Relaxed structures: Ca6N2SbAs

Biaxial strain was applied to Ca6N2SbAs in the (110) plane. Positive strain is tensile. The atoms and the rest of the lattice relaxed, so that the only stress is the imposed one.

Ca6N2SbAs (Fm-3m), -2.4% biaxial strain in the (110) plane, relaxed in PBE (VASP):
{"group": "Immm", "cell": {"a": 6.658, "b": 6.893, "c": 9.416}, "sites": [["As", "2a", 0, 0, 0], ["Ca", "2b", 0, 0.5, 0.5], ["Ca", "2d", 0, 0.5, 0], ["Ca", "8k", 0.25, 0.25, 0.25], ["N", "4j", 0, 0.5, 0.25], ["Sb", "2c", 0, 0, 0.5]]}

Ca6N2SbAs (Fm-3m), -1.2% biaxial strain in the (110) plane, relaxed in PBE (VASP):
{"group": "Immm", "cell": {"a": 6.74, "b": 6.856, "c": 9.532}, "sites": [["As", "2a", 0, 0, 0], ["Ca", "2b", 0, 0.5, 0.5], ["Ca", "2d", 0, 0.5, 0], ["Ca", "8k", 0.25, 0.25, 0.25], ["N", "4j", 0, 0.5, 0.25], ["Sb", "2c", 0, 0, 0.5]]}

Ca6N2SbAs (Fm-3m), +1.2% biaxial strain in the (110) plane, relaxed in PBE (VASP):
{"group": "Immm", "cell": {"a": 6.789, "b": 6.904, "c": 9.763}, "sites": [["As", "2a", 0, 0, 0], ["Ca", "2b", 0, 0.5, 0.5], ["Ca", "2d", 0, 0.5, 0], ["Ca", "8k", 0.25, 0.25, 0.25], ["N", "4j", 0, 0.5, 0.25], ["Sb", "2c", 0, 0, 0.5]]}

Ca6N2SbAs (Fm-3m), +2.4% biaxial strain in the (110) plane, relaxed in PBE (VASP):
{"group": "Immm", "cell": {"a": 6.758, "b": 6.985, "c": 9.879}, "sites": [["As", "2a", 0, 0, 0], ["Ca", "2b", 0, 0.5, 0.5], ["Ca", "2d", 0, 0.5, 0], ["Ca", "8k", 0.25, 0.25, 0.25], ["N", "4j", 0, 0.5, 0.25], ["Sb", "2c", 0, 0, 0.5]]}

Ca6N2SbAs (Fm-3m), +2.4% biaxial strain in the (110) plane, other dimensions held, relaxed in PBE (VASP):
{"group": "Immm", "cell": {"a": 6.822, "b": 6.985, "c": 9.879}, "sites": [["As", "2a", 0, 0, 0], ["Ca", "2b", 0, 0.5, 0.5], ["Ca", "2d", 0, 0.5, 0], ["Ca", "8k", 0.25, 0.25, 0.25], ["N", "4j", 0, 0.5, 0.25], ["Sb", "2c", 0, 0, 0.5]]}
